Crystal record: SrTlNiF6 (P-31c)

The starting structure is that of LiSrNiF6 (P-31c), with Li replaced by Tl.

VASP relaxed the atoms and the lattice in PBE+U, with PBE PAW potentials (F, Ni_pv, Sr_sv, Tl_d), a 520 eV cutoff, Gaussian smearing of 0.05 eV, U = 6.2 eV on Ni d and 5×5×2 k-points along the computed cell's own vectors. r2SCAN was run once at that geometry, with no U, from the same starting spins. The spins are collinear and spin–orbit coupling is left out, so no moment has an orbital part. An atom's moment is the part within a sphere round it, so the atoms' moments needn't add up to the cell's. In a test, such moments on V to Ni lay typically 0.2 to 0.4 μB from measured ordered moments. In a test, a search of spin orders like the one below ended with antiparallel spins for three in four known antiferromagnets, and with parallel ones for seven in eight ferromagnets.

Computing times, on virtual CPUs of a shared server
Method | k-points | Work | Runs | Total CPU time
PBE+U (VASP) | 5×5×2 | 1 cell of 18 atoms, relaxed | 10 | 7.1 h
r2SCAN (VASP) | 5×5×2 | 1 cell of 18 atoms, fixed geometry | 1 | 70 min
A total includes any relaxation, mostly from another method's geometry, and further runs for band edges, spin states, other properties or references, whose cells and meshes can differ.

A machine-learned potential finds that the relaxed structure, once disturbed, distorts and gains about 38 meV per atom or more. In a metal, r2SCAN tends to overstate moments. The PBE+U formation energy is against the pure elements, each relaxed by the same method but with no U on Ni. It includes the fitted corrections of Wang et al. (2021) that the Materials Project uses: −0.462 eV for each F and −2.541 eV for each Ni. In a test on known compounds, such values lay typically 0.05 eV per atom from measured enthalpies, and over 0.18 in one case of ten. It doesn't show whether the crystal is stable against other compounds.

Property | Method and value
Net spin moment of the 18-atom cell | PBE+U gives 0.00 μB, r2SCAN gives 0.00 μB
Formation energy | PBE+U gives −2.809 eV/atom
Volume | PBE+U gives 16.63 Å³ per atom

In PBE+U the state given has antiparallel spins that cancel, and no gap or one of under 0.1 eV. Its spins started with sizes of 3 μB on Ni. The crystal was first relaxed from a start with parallel spins, and one other pattern of signs was then tried at that geometry. That lay 2 meV per atom of Ni below the first state, so it was relaxed in its turn and is the one given. The first had parallel spins, with a net moment of 5.54 μB for this cell. So small a difference leaves the true order open. The relaxation kept the symmetry of the atoms and their starting spins. Any distortions of under 0.02 Å were then averaged out.

The crystal is trigonal (P-31c). Its 18-atom cell in POSCAR format:
SrTlNiF6
1.0
5.8315 0 0
-2.9157 5.0502 0
0 0 10.1666
F Ni Sr Tl
12 2 2 2
Direct
0.3726 0.0499 0.1365
0.6274 0.6773 0.6365
0.3227 0.9501 0.6365
0.0499 0.3726 0.6365
0.9501 0.6274 0.3635
0.9501 0.3227 0.1365
0.6773 0.6274 0.1365
0.6773 0.0499 0.3635
0.0499 0.6773 0.8635
0.3726 0.3227 0.3635
0.6274 0.9501 0.8635
0.3227 0.3726 0.8635
0.6667 0.3333 0.25
0.3333 0.6667 0.75
0 0 0
0 0 0.5
0.3333 0.6667 0.25
0.6667 0.3333 0.75

Spin moments in μB, in the same order of atoms:
PBE+U: 0.09 −0.09 −0.09 −0.09 0.09 0.09 0.09 0.09 −0.09 0.09 −0.09 −0.09 1.85 −1.85 0.00 0.00 0.35 −0.35
r2SCAN: 0.11 −0.11 −0.11 −0.11 0.11 0.11 0.11 0.11 −0.11 0.11 −0.11 −0.11 1.80 −1.80 0.00 0.00 0.39 −0.39